Relaxed structures: Hf2V3Fe

In Hf2V3Fe, every Fe atom was replaced by Cu or Os. Each began in the structure of Hf2V3Fe, and the atoms and the lattice relaxed within its symmetry.

Hf2V3Fe (R-3m), relaxed in PBEsol (GPAW):
{"group": "R-3m", "cell": {"a": 5.115, "c": 12.036}, "sites": [["Fe", "3a", 0, 0, 0], ["Hf", "6c", 0, 0, 0.3741], ["V", "9d", 0, 0.5, 0.5]]}

Hf2V3Fe (R-3m), relaxed in WC (Quantum ESPRESSO):
{"group": "R-3m", "cell": {"a": 5.112, "c": 12.0}, "sites": [["Fe", "3a", 0, 0, 0], ["Hf", "6c", 0, 0, 0.3741], ["V", "9d", 0, 0.5, 0.5]]}

Hf2V3Fe (R-3m), relaxed in SCAN (VASP):
{"group": "R-3m", "cell": {"a": 5.138, "c": 11.885}, "sites": [["Fe", "3a", 0, 0, 0], ["Hf", "6c", 0, 0, 0.3741], ["V", "9d", 0, 0.5, 0.5]]}

Hf2V3Cu (R-3m), relaxed in PBEsol (GPAW):
{"group": "R-3m", "cell": {"a": 4.987, "c": 12.957}, "sites": [["Cu", "3a", 0, 0, 0], ["Hf", "6c", 0, 0, 0.3736], ["V", "9d", 0, 0.5, 0.5]]}

Hf2V3Os (R-3m), relaxed in PBEsol (GPAW):
{"group": "R-3m", "cell": {"a": 5.134, "c": 12.512}, "sites": [["Hf", "6c", 0, 0, 0.3749], ["Os", "3a", 0, 0, 0], ["V", "9d", 0, 0.5, 0.5]]}

Hf2V3Os (R-3m), relaxed in WC (Quantum ESPRESSO):
{"group": "R-3m", "cell": {"a": 5.133, "c": 12.506}, "sites": [["Hf", "6c", 0, 0, 0.3749], ["Os", "3a", 0, 0, 0], ["V", "9d", 0, 0.5, 0.5]]}

Hf2V3Os (R-3m), relaxed in SCAN (VASP):
{"group": "R-3m", "cell": {"a": 5.137, "c": 12.444}, "sites": [["Hf", "6c", 0, 0, 0.3748], ["Os", "3a", 0, 0, 0], ["V", "9d", 0, 0.5, 0.5]]}
